Relaxed structures: Zr2SeTe3

One point defect at a time was put into Zr2SeTe3: Se vacancy; Te vacancy (site 3 of 3); Cu interstitial. The perfect cell has 24 atoms. Its lattice was held, and the atoms relaxed.

Zr2SeTe3 (P3m1), relaxed in PBE+D3(BJ) (VASP):
{"group": "P3m1", "cell": {"a": 3.832, "c": 12.896}, "sites": [["Se", "1c", "2/3", "1/3", 0.8698], ["Te", "1b", "1/3", "2/3", 0.1334], ["Te", "1b", "1/3", "2/3", 0.6464], ["Te", "1c", "2/3", "1/3", 0.3597], ["Zr", "1a", 0, 0, 0.5031], ["Zr", "1a", 0, 0, 0.9876]]}

A neutral Se vacancy in Zr2SeTe3 (P3m1), 24-atom cell, relaxed in PBE+D3(BJ) (VASP):
{"group": "P3m1", "cell": {"a": 7.665, "c": 12.896}, "sites": [["Se", "3d", 0.5007, 0.0015, 0.13], ["Te", "1a", 0, 0, 0.641], ["Te", "1c", "2/3", "1/3", 0.3547], ["Te", "1c", "2/3", "1/3", 0.8663], ["Te", "3d", 0.002, 0.501, 0.6406], ["Te", "3d", 0.1647, 0.3295, 0.8684], ["Te", "3d", 0.1651, 0.3301, 0.3532], ["Zr", "1b", "1/3", "2/3", 0.0114], ["Zr", "1b", "1/3", "2/3", 0.4942], ["Zr", "3d", 0.3335, 0.1667, 0.4979], ["Zr", "3d", 0.3399, 0.1699, 0.0107]]}

A neutral Te vacancy (site 3 of 3) in Zr2SeTe3 (P3m1), 24-atom cell, relaxed in PBE+D3(BJ) (VASP):
{"group": "P3m1", "cell": {"a": 7.665, "c": 12.896}, "sites": [["Se", "1a", 0, 0, 0.1316], ["Se", "3d", 0.0014, 0.5007, 0.1309], ["Te", "1c", "2/3", "1/3", 0.3556], ["Te", "1c", "2/3", "1/3", 0.8682], ["Te", "3d", 0.1654, 0.3308, 0.867], ["Te", "3d", 0.166, 0.332, 0.3537], ["Te", "3d", 0.502, 0.004, 0.6388], ["Zr", "1b", "1/3", "2/3", 0.011], ["Zr", "1b", "1/3", "2/3", 0.4967], ["Zr", "3d", 0.3334, 0.1667, 0.4946], ["Zr", "3d", 0.3334, 0.1667, 0.0139]]}

A neutral Cu interstitial in Zr2SeTe3 (P3m1), 24-atom cell, relaxed in PBE+D3(BJ) (VASP):
{"group": "P3m1", "cell": {"a": 7.665, "c": 12.896}, "sites": [["Cu", "1a", 0, 0, 0.7531], ["Se", "1c", "2/3", "1/3", 0.1318], ["Se", "3d", 0.1639, 0.3278, 0.1311], ["Te", "1b", "1/3", "2/3", 0.353], ["Te", "1b", "1/3", "2/3", 0.8684], ["Te", "1c", "2/3", "1/3", 0.6389], ["Te", "3d", 0.1721, 0.3441, 0.6394], ["Te", "3d", 0.3292, 0.1646, 0.3529], ["Te", "3d", 0.345, 0.1725, 0.8672], ["Zr", "1a", 0, 0, 0.008], ["Zr", "1a", 0, 0, 0.4998], ["Zr", "3d", 0.0046, 0.5023, 0.0153], ["Zr", "3d", 0.5022, 0.0044, 0.4943]]}
